Monoclinic PbMgZnN2 from first principles

PbMgZnN2 was modelled from SrMg2N2 (P-3m1) by making a 2 + 2 superlattice of Mg and Zn (11-20) planes (on the ordered crystal's own axes), then replacing Sr by Pb.

VASP relaxed the cell in PBE, with PBE PAW potentials (N, Mg, Zn, Pb_d), a 520 eV cutoff, Gaussian smearing of 0.02 eV. A copy was also relaxed with the machine-learned potential MACE-MPA-0.

Computing times, on virtual CPUs of a shared server
Method | k-points | One run
PBE (VASP) | 4×3×3 | 5.5 min on 1 CPU
MACE-MPA-0 | n/a | under 1 s on 1 CPU
One run is the wall time to compute the 20-atom cell from scratch, at fixed geometry with those k-points, plus any analysis of its bands, orbitals and charges, which differs between methods.

A machine-learned potential finds that this structure, once disturbed, distorts and gains at least 83 meV per atom.

Method | Formation energy (eV/atom) | Volume per atom (Å³) | Highest TO phonon at Γ (cm⁻¹)
PBE | 0.088 | 14.59 | 498
MACE-MPA-0 | 0.024 | 14.78 | 499

It has no band gap in PBE.

At 0 K, PBE finds it unstable, with imaginary vibration at the zone centre (down to 107i cm⁻¹). In PBE it is unstable against its elements.

data_PbMgZnN2
_symmetry_space_group_name_H-M 'P2/c'
_symmetry_Int_Tables_number 13
_cell_length_a 6.589
_cell_length_b 7.151
_cell_length_c 6.193
_cell_angle_alpha 90
_cell_angle_beta 90.13
_cell_angle_gamma 90
loop_
_atom_site_label
_atom_site_fract_x
_atom_site_fract_y
_atom_site_fract_z
N1 0.2133 0.6235 0.414
N2 0.1983 0.1263 0.4184
Zn1 0.1434 0.6224 0.0836
Mg1 0.1345 0.1293 0.081
Pb1 0.5 0.3769 0.25
Pb2 0.5 0.1271 0.75